Relaxed structures: Nb4Mo3Cr

Films of Nb4Mo3Cr with (110) faces were cut to different thicknesses. Each has the bulk's composition, and bare surfaces. The in-plane lattice was held at the bulk's, and all atoms relaxed.

The (110) surface of Nb4Mo3Cr (P4/mmm), 4.5 Å film, spin-polarized, relaxed in PBEsol:
16
Lattice="12.6628 0 0 0 4.4753 0 0 0 15.2387" pbc="T T F"
Nb 4.771 2.238 6.542
Nb 7.892 2.238 6.542
Mo 0 0 6.591
Mo 3.199 0 6.614
Mo 9.464 0 6.614
Nb 1.594 2.238 6.564
Nb 11.069 2.238 6.564
Cr 6.331 0 6.786
Cr 6.331 2.238 8.453
Mo 0 2.238 8.648
Mo 3.199 2.238 8.624
Mo 9.464 2.238 8.624
Nb 1.594 0 8.674
Nb 4.771 0 8.697
Nb 7.892 0 8.697
Nb 11.069 0 8.674

The (110) surface of Nb4Mo3Cr (P4/mmm), 6.7 Å film, spin-polarized, relaxed in PBEsol:
24
Lattice="12.6628 0 0 0 4.4753 0 0 0 17.4774" pbc="T T F"
Mo 0 0 6.535
Nb 1.605 2.238 6.513
Nb 11.058 2.238 6.513
Mo 3.208 0 6.553
Mo 9.455 0 6.553
Nb 4.808 2.238 6.55
Nb 7.854 2.238 6.55
Cr 6.331 0 6.698
Nb 1.598 0 8.739
Nb 4.788 0 8.739
Nb 7.875 0 8.739
Nb 11.065 0 8.739
Mo 0 2.238 8.739
Mo 3.195 2.238 8.739
Cr 6.331 2.238 8.739
Mo 9.468 2.238 8.739
Cr 6.331 0 10.779
Mo 0 0 10.942
Mo 3.208 0 10.925
Mo 9.455 0 10.925
Nb 4.808 2.238 10.927
Nb 7.854 2.238 10.927
Nb 1.605 2.238 10.965
Nb 11.058 2.238 10.965

The (110) surface of Nb4Mo3Cr (P4/mmm), 9.0 Å film, relaxed in PBEsol:
32
Lattice="12.6628 0 0 0 4.4753 0 0 0 19.7161" pbc="T T F"
Mo 0 0 6.53
Nb 1.603 2.238 6.526
Nb 11.06 2.238 6.526
Mo 3.211 0 6.563
Mo 9.452 0 6.563
Nb 4.814 2.238 6.602
Nb 7.848 2.238 6.602
Cr 6.331 0 6.768
Nb 1.6 0 8.718
Nb 11.063 0 8.718
Mo 0 2.238 8.711
Mo 3.198 2.238 8.724
Cr 6.331 2.238 8.73
Mo 9.465 2.238 8.724
Nb 4.805 0 8.757
Nb 7.858 0 8.757
Mo 0 0 11.005
Mo 3.198 0 10.992
Cr 6.331 0 10.986
Mo 9.465 0 10.992
Nb 1.6 2.238 10.998
Nb 4.805 2.238 10.959
Nb 7.858 2.238 10.959
Nb 11.063 2.238 10.998
Cr 6.331 2.238 12.948
Nb 4.814 0 13.114
Nb 7.848 0 13.114
Nb 1.603 0 13.19
Nb 11.06 0 13.19
Mo 0 2.238 13.186
Mo 3.211 2.238 13.153
Mo 9.452 2.238 13.153

The (110) surface of Nb4Mo3Cr (P4/mmm), 11.2 Å film, relaxed in PBEsol:
40
Lattice="12.6628 0 0 0 4.4753 0 0 0 21.9548" pbc="T T F"
Mo 0 0 6.506
Nb 1.605 2.238 6.509
Nb 11.058 2.238 6.509
Mo 3.217 0 6.552
Mo 9.446 0 6.552
Nb 4.818 2.238 6.602
Nb 7.845 2.238 6.602
Cr 6.331 0 6.776
Nb 1.6 0 8.715
Nb 11.063 0 8.715
Mo 0 2.238 8.697
Mo 3.199 2.238 8.721
Mo 9.464 2.238 8.721
Nb 4.804 0 8.779
Nb 7.859 0 8.779
Cr 6.331 2.238 8.764
Mo 0 0 10.977
Mo 3.2 0 10.977
Cr 6.331 0 10.977
Mo 9.463 0 10.977
Nb 1.602 2.238 10.977
Nb 4.814 2.238 10.977
Nb 7.849 2.238 10.977
Nb 11.061 2.238 10.977
Nb 1.6 0 13.24
Nb 4.804 0 13.176
Nb 7.859 0 13.176
Nb 11.063 0 13.24
Mo 3.199 2.238 13.234
Cr 6.331 2.238 13.191
Mo 9.464 2.238 13.234
Mo 0 2.238 13.258
Cr 6.331 0 15.179
Mo 0 0 15.449
Mo 3.217 0 15.402
Mo 9.446 0 15.402
Nb 1.605 2.238 15.446
Nb 4.818 2.238 15.352
Nb 7.845 2.238 15.352
Nb 11.058 2.238 15.446
